Relaxed structures: Co6ZrSiGe5

Hydrostatic pressure was applied to Co6ZrSiGe5. The atoms and the lattice relaxed at each pressure.

Co6ZrSiGe5 (P6mm), unstable to distortion according to a learned potential, relaxed in PBE (VASP):
{"group": "P6mm", "cell": {"a": 5.038, "c": 7.763}, "sites": [["Co", "3c", 0, 0.5, 0.2522], ["Co", "3c", 0, 0.5, 0.7509], ["Ge", "1a", 0, 0, 0.6536], ["Ge", "2b", "1/3", "2/3", 0.0011], ["Ge", "2b", "1/3", "2/3", 0.5008], ["Si", "1a", 0, 0, 0.3352], ["Zr", "1a", 0, 0, 0.998]]}

Co6ZrSiGe5 (P6mm), at 2.5 GPa, relaxed in PBEsol (GPAW):
{"group": "P6mm", "cell": {"a": 4.947, "c": 7.668}, "sites": [["Co", "3c", 0, 0.5, 0.2519], ["Co", "3c", 0, 0.5, 0.751], ["Ge", "1a", 0, 0, 0.6541], ["Ge", "2b", "1/3", "2/3", 0.0011], ["Ge", "2b", "1/3", "2/3", 0.5007], ["Si", "1a", 0, 0, 0.3359], ["Zr", "1a", 0, 0, 0.9977]]}

Co6ZrSiGe5 (P6mm), at 2.5 GPa, relaxed in PBE (VASP):
{"group": "P6mm", "cell": {"a": 5.012, "c": 7.738}, "sites": [["Co", "3c", 0, 0.5, 0.2522], ["Co", "3c", 0, 0.5, 0.7509], ["Ge", "1a", 0, 0, 0.6535], ["Ge", "2b", "1/3", "2/3", 0.0011], ["Ge", "2b", "1/3", "2/3", 0.5008], ["Si", "1a", 0, 0, 0.3354], ["Zr", "1a", 0, 0, 0.998]]}

Co6ZrSiGe5 (P6mm), at 5 GPa, relaxed in PBEsol (GPAW):
{"group": "P6mm", "cell": {"a": 4.925, "c": 7.646}, "sites": [["Co", "3c", 0, 0.5, 0.2518], ["Co", "3c", 0, 0.5, 0.7511], ["Ge", "1a", 0, 0, 0.6539], ["Ge", "2b", "1/3", "2/3", 0.0011], ["Ge", "2b", "1/3", "2/3", 0.5007], ["Si", "1a", 0, 0, 0.336], ["Zr", "1a", 0, 0, 0.9977]]}

Co6ZrSiGe5 (P6mm), at 5 GPa, relaxed in PBE (VASP):
{"group": "P6mm", "cell": {"a": 4.987, "c": 7.714}, "sites": [["Co", "3c", 0, 0.5, 0.2521], ["Co", "3c", 0, 0.5, 0.751], ["Ge", "1a", 0, 0, 0.6534], ["Ge", "2b", "1/3", "2/3", 0.0011], ["Ge", "2b", "1/3", "2/3", 0.5008], ["Si", "1a", 0, 0, 0.3355], ["Zr", "1a", 0, 0, 0.998]]}

Co6ZrSiGe5 (P6mm), at 10 GPa, relaxed in PBEsol (GPAW):
{"group": "P6mm", "cell": {"a": 4.885, "c": 7.607}, "sites": [["Co", "3c", 0, 0.5, 0.2518], ["Co", "3c", 0, 0.5, 0.7511], ["Ge", "1a", 0, 0, 0.6537], ["Ge", "2b", "1/3", "2/3", 0.0011], ["Ge", "2b", "1/3", "2/3", 0.5007], ["Si", "1a", 0, 0, 0.3361], ["Zr", "1a", 0, 0, 0.9977]]}

Co6ZrSiGe5 (P6mm), at 10 GPa, relaxed in PBE (VASP):
{"group": "P6mm", "cell": {"a": 4.941, "c": 7.671}, "sites": [["Co", "3c", 0, 0.5, 0.2521], ["Co", "3c", 0, 0.5, 0.7511], ["Ge", "1a", 0, 0, 0.6532], ["Ge", "2b", "1/3", "2/3", 0.0012], ["Ge", "2b", "1/3", "2/3", 0.5007], ["Si", "1a", 0, 0, 0.3357], ["Zr", "1a", 0, 0, 0.9979]]}
